Relaxed structures: CoPtGeSi

A uniaxial stress strained CoPtGeSi along [100]. Positive strain is tensile. Indices refer to the conventional cell of the ordered crystal (P21). The atoms and the rest of the lattice relaxed, so that the only stress is the imposed one.

CoPtGeSi (P21), relaxed in r2SCAN (VASP):
{"group": "P2_1", "cell": {"a": 4.828, "b": 4.523, "c": 5.014, "beta": 99.11}, "sites": [["Co", "2a", 0.3546, 0.6452, 0.5672], ["Ge", "2a", 0.161, 0.1486, 0.5471], ["Pt", "2a", 0.1929, 0.3565, 0.0416], ["Si", "2a", 0.3535, 0.8497, 0.1149]]}

CoPtGeSi (P21), -2.4% uniaxial strain along [100], relaxed in PBE (VASP):
{"group": "P2_1", "cell": {"a": 4.762, "b": 4.618, "c": 5.076, "beta": 98.37}, "sites": [["Co", "2a", 0.3601, 0.6436, 0.5739], ["Ge", "2a", 0.1605, 0.1454, 0.5554], ["Pt", "2a", 0.1899, 0.3602, 0.0495], ["Si", "2a", 0.3506, 0.8508, 0.1142]]}

CoPtGeSi (P21), -1.2% uniaxial strain along [100], relaxed in PBE (VASP):
{"group": "P2_1", "cell": {"a": 4.82, "b": 4.601, "c": 5.051, "beta": 99.1}, "sites": [["Co", "2a", 0.3599, 0.6427, 0.5748], ["Ge", "2a", 0.1614, 0.1452, 0.5507], ["Pt", "2a", 0.1907, 0.3607, 0.0466], ["Si", "2a", 0.3508, 0.8514, 0.1091]]}

CoPtGeSi (P21), +1.2% uniaxial strain along [100], relaxed in PBE (VASP):
{"group": "P2_1", "cell": {"a": 4.937, "b": 4.576, "c": 4.991, "beta": 100.58}, "sites": [["Co", "2a", 0.3615, 0.6409, 0.582], ["Ge", "2a", 0.1639, 0.144, 0.541], ["Pt", "2a", 0.1894, 0.3625, 0.0437], ["Si", "2a", 0.3509, 0.8525, 0.0924]]}

CoPtGeSi (P21), +2.4% uniaxial strain along [100], relaxed in PBE (VASP):
{"group": "P2_1", "cell": {"a": 4.964, "b": 4.567, "c": 4.996, "beta": 101.58}, "sites": [["Co", "2a", 0.4107, 0.8608, 0.6363], ["Ge", "2a", 0.4644, 0.3573, 0.8337], ["Pt", "2a", 0.0435, 0.6356, 0.1872], ["Si", "2a", 0.0783, 0.1463, 0.3498]]}

CoPtGeSi (P21), +2.4% uniaxial strain along [100], relaxed in r2SCAN (VASP):
{"group": "P2_1", "cell": {"a": 4.942, "b": 4.498, "c": 4.948, "beta": 100.01}, "sites": [["Co", "2a", 0.3547, 0.6447, 0.5711], ["Ge", "2a", 0.162, 0.1473, 0.5406], ["Pt", "2a", 0.1925, 0.3575, 0.0392], ["Si", "2a", 0.3549, 0.8504, 0.1043]]}

CoPtGeSi (P21), +2.4% uniaxial strain along [100], other dimensions held, relaxed in PBE (VASP):
{"group": "P2_1", "cell": {"a": 4.996, "b": 4.586, "c": 5.026, "beta": 99.97}, "sites": [["Co", "2a", 0.3619, 0.6411, 0.5812], ["Ge", "2a", 0.165, 0.1453, 0.542], ["Pt", "2a", 0.1911, 0.3615, 0.0426], ["Si", "2a", 0.3511, 0.8521, 0.0953]]}
